Relaxed structures: CaMn2Bi2

In CaMn2Bi2, a fraction x of the Ca atoms was replaced by Ba. Every composition used one cell of 10 atoms with 2 of these sites, and the atoms and the lattice relaxed.

CaMn2Bi2 (P21/m), spin-polarized, not the ground state, relaxed in r2SCAN:
{"group": "P2_1/m", "cell": {"a": 7.692, "b": 4.211, "c": 8.127, "beta": 96.98}, "sites": [["Bi", "2e", 0.2439, 0.75, 0.6101], ["Bi", "2e", 0.2802, 0.25, 0.0825], ["Ca", "2e", 0.022, 0.75, 0.2377], ["Mn", "2e", 0.3874, 0.25, 0.4284], ["Mn", "2e", 0.4716, 0.25, 0.7952]]}

CaMn2Bi2 (P21/m), spin-polarized, not the ground state, relaxed in HSE06:
{"group": "P2_1/m", "cell": {"a": 7.653, "b": 4.501, "c": 8.136, "beta": 94.14}, "sites": [["Bi", "2e", 0.2536, 0.25, 0.0837], ["Bi", "2e", 0.2589, 0.75, 0.6166], ["Ca", "2e", 0.0136, 0.75, 0.2496], ["Mn", "2e", 0.3661, 0.25, 0.4245], ["Mn", "2e", 0.4992, 0.75, 0.1701]]}

BaCaMn4Bi4 (Pm), spin-polarized, not the ground state, relaxed in HSE06 (doubtful: it relaxed to a cell whose proportions differ from the given one's by over 8%):
{"group": "Pm", "cell": {"a": 7.995, "b": 4.567, "c": 8.226, "beta": 93.55}, "sites": [["Ba", "1b", 0.0087, 0.5, 0.2508], ["Bi", "1a", 0.2783, 0, 0.0811], ["Bi", "1a", 0.7207, 0, 0.393], ["Bi", "1b", 0.2635, 0.5, 0.6291], ["Bi", "1b", 0.744, 0.5, 0.903], ["Ca", "1a", 0.9882, 0, 0.7517], ["Mn", "1a", 0.3624, 0, 0.4299], ["Mn", "1a", 0.5107, 0, 0.8253], ["Mn", "1b", 0.506, 0.5, 0.1618], ["Mn", "1b", 0.6176, 0.5, 0.5742]]}

BaMn2Bi2 (P21/m), spin-polarized, not the ground state, relaxed in r2SCAN:
{"group": "P2_1/m", "cell": {"a": 8.27, "b": 4.338, "c": 8.368, "beta": 96.12}, "sites": [["Ba", "2e", 0.2457, 0.25, 0.019], ["Bi", "2e", 0.087, 0.75, 0.2995], ["Bi", "2e", 0.38, 0.75, 0.7243], ["Mn", "2e", 0.1996, 0.25, 0.5204], ["Mn", "2e", 0.4324, 0.75, 0.3932]]}

BaMn2Bi2 (P21/m), spin-polarized, not the ground state, relaxed in PBEsol:
{"group": "P2_1/m", "cell": {"a": 7.794, "b": 4.17, "c": 8.239, "beta": 94.88}, "sites": [["Ba", "2e", 0.2456, 0.25, 0.0244], ["Bi", "2e", 0.0768, 0.75, 0.3155], ["Bi", "2e", 0.3739, 0.75, 0.7216], ["Mn", "2e", 0.2234, 0.25, 0.5147], ["Mn", "2e", 0.4327, 0.75, 0.3988]]}

BaMn2Bi2 (P21/m), spin-polarized, not the ground state, relaxed in HSE06 (doubtful: it relaxed to a cell whose proportions differ from the given one's by over 8%):
{"group": "P2_1/m", "cell": {"a": 8.247, "b": 4.622, "c": 8.383, "beta": 93.73}, "sites": [["Ba", "2e", 0.0067, 0.75, 0.2492], ["Bi", "2e", 0.2783, 0.25, 0.0918], ["Bi", "2e", 0.2803, 0.75, 0.6145], ["Mn", "2e", 0.3748, 0.25, 0.4279], ["Mn", "2e", 0.4984, 0.75, 0.166]]}
